Relaxed structures: GeBiSbTe4

Biaxial strain was applied to GeBiSbTe4 in the (0001) plane. Positive strain is tensile. The atoms and the rest of the lattice relaxed, so that the only stress is the imposed one.

GeBiSbTe4 (R3m), -1.6% biaxial strain in the (0001) plane, relaxed in rVV10:
{"group": "R3m", "cell": {"a": 4.331, "c": 41.558}, "sites": [["Bi", "3a", 0, 0, 0.1417], ["Ge", "3a", 0, 0, 0.0006], ["Sb", "3a", 0, 0, 0.8629], ["Te", "3a", 0, 0, 0.2874], ["Te", "3a", 0, 0, 0.4311], ["Te", "3a", 0, 0, 0.5729], ["Te", "3a", 0, 0, 0.7033]]}

GeBiSbTe4 (R3m), -0.8% biaxial strain in the (0001) plane, relaxed in rVV10:
{"group": "R3m", "cell": {"a": 4.366, "c": 41.184}, "sites": [["Bi", "3a", 0, 0, 0.1417], ["Ge", "3a", 0, 0, 0.0007], ["Sb", "3a", 0, 0, 0.8628], ["Te", "3a", 0, 0, 0.2874], ["Te", "3a", 0, 0, 0.4311], ["Te", "3a", 0, 0, 0.5728], ["Te", "3a", 0, 0, 0.7035]]}

GeBiSbTe4 (R3m), +0.8% biaxial strain in the (0001) plane, relaxed in rVV10:
{"group": "R3m", "cell": {"a": 4.436, "c": 40.516}, "sites": [["Bi", "3a", 0, 0, 0.8585], ["Ge", "3a", 0, 0, 0.9991], ["Sb", "3a", 0, 0, 0.1372], ["Te", "3a", 0, 0, 0.2963], ["Te", "3a", 0, 0, 0.4274], ["Te", "3a", 0, 0, 0.569], ["Te", "3a", 0, 0, 0.7126]]}

GeBiSbTe4 (R3m), +1.6% biaxial strain in the (0001) plane, relaxed in rVV10:
{"group": "R3m", "cell": {"a": 4.472, "c": 40.178}, "sites": [["Bi", "3a", 0, 0, 0.8586], ["Ge", "3a", 0, 0, 0.999], ["Sb", "3a", 0, 0, 0.1372], ["Te", "3a", 0, 0, 0.2962], ["Te", "3a", 0, 0, 0.4274], ["Te", "3a", 0, 0, 0.569], ["Te", "3a", 0, 0, 0.7126]]}

GeBiSbTe4 (R3m), +1.6% biaxial strain in the (0001) plane, other dimensions held, relaxed in rVV10:
{"group": "R3m", "cell": {"a": 4.472, "c": 40.859}, "sites": [["Bi", "3a", 0, 0, 0.8582], ["Ge", "3a", 0, 0, 0.9989], ["Sb", "3a", 0, 0, 0.1369], ["Te", "3a", 0, 0, 0.2969], ["Te", "3a", 0, 0, 0.4275], ["Te", "3a", 0, 0, 0.5681], ["Te", "3a", 0, 0, 0.7135]]}
